Relaxed structures: La4Sc

In La4Sc, every La atom was replaced by Y, Ag or Au. Each began in the structure of La4Sc, and the atoms and the lattice relaxed within its symmetry.

La4Sc (I4/m), relaxed in PBEsol (our DFT code):
{"group": "I4/m", "cell": {"a": 7.95, "c": 4.994}, "sites": [["La", "8h", 0.1029, 0.7055, 0.5], ["Sc", "2a", 0, 0, 0]]}

La4Sc (I4/m), relaxed in optPBE-vdW (VASP):
{"group": "I4/m", "cell": {"a": 8.166, "c": 5.134}, "sites": [["La", "8h", 0.104, 0.7053, 0.5], ["Sc", "2a", 0, 0, 0]]}

La4Sc (I4/m), relaxed in r2SCAN+SOC (our DFT code):
{"group": "I4/m", "cell": {"a": 8.181, "c": 5.119}, "sites": [["La", "8h", 0.1051, 0.7069, 0.5], ["Sc", "2a", 0, 0, 0]]}

Y4Sc (I4/m), relaxed in PBEsol (our DFT code):
{"group": "I4/m", "cell": {"a": 7.733, "c": 4.899}, "sites": [["Sc", "2a", 0, 0, 0], ["Y", "8h", 0.1027, 0.7015, 0.5]]}

Y4Sc (I4/m), relaxed in optPBE-vdW (VASP):
{"group": "I4/m", "cell": {"a": 7.842, "c": 4.968}, "sites": [["Sc", "2a", 0, 0, 0], ["Y", "8h", 0.1028, 0.7016, 0.5]]}

Y4Sc (I4/m), relaxed in r2SCAN+SOC (our DFT code):
{"group": "I4/m", "cell": {"a": 7.909, "c": 5.028}, "sites": [["Sc", "2a", 0, 0, 0], ["Y", "8h", 0.1039, 0.7016, 0.5]]}

Ag4Sc (I4/m), relaxed in optPBE-vdW (VASP):
{"group": "I4/m", "cell": {"a": 6.669, "c": 4.131}, "sites": [["Ag", "8h", 0.0998, 0.7004, 0.5], ["Sc", "2a", 0, 0, 0]]}

Ag4Sc (I4/m), relaxed in r2SCAN+SOC (our DFT code):
{"group": "I4/m", "cell": {"a": 6.591, "c": 4.078}, "sites": [["Ag", "8h", 0.0996, 0.6995, 0.5], ["Sc", "2a", 0, 0, 0]]}

Au4Sc (I4/m), relaxed in optPBE-vdW (VASP):
{"group": "I4/m", "cell": {"a": 6.683, "c": 4.111}, "sites": [["Au", "8h", 0.1023, 0.7037, 0.5], ["Sc", "2a", 0, 0, 0]]}

Y4Sc (I4/m), held on the lattice of La4Sc, relaxed in r2SCAN (our DFT code):
{"group": "I4/m", "cell": {"a": 8.178, "c": 5.115}, "sites": [["Sc", "2a", 0, 0, 0], ["Y", "8h", 0.1032, 0.7021, 0.5]]}

Y4Sc (I4/m), held on the lattice of La4Sc, relaxed in PBEsol (our DFT code):
{"group": "I4/m", "cell": {"a": 7.951, "c": 4.994}, "sites": [["Sc", "2a", 0, 0, 0], ["Y", "8h", 0.1023, 0.7017, 0.5]]}

Y4Sc (I4/m), held on the lattice of La4Sc, relaxed in optPBE-vdW (VASP):
{"group": "I4/m", "cell": {"a": 8.166, "c": 5.134}, "sites": [["Sc", "2a", 0, 0, 0], ["Y", "8h", 0.1024, 0.7017, 0.5]]}

Y4Sc (I4/m), held on the lattice of La4Sc, relaxed in r2SCAN+SOC (our DFT code):
{"group": "I4/m", "cell": {"a": 8.181, "c": 5.119}, "sites": [["Sc", "2a", 0, 0, 0], ["Y", "8h", 0.1031, 0.7021, 0.5]]}
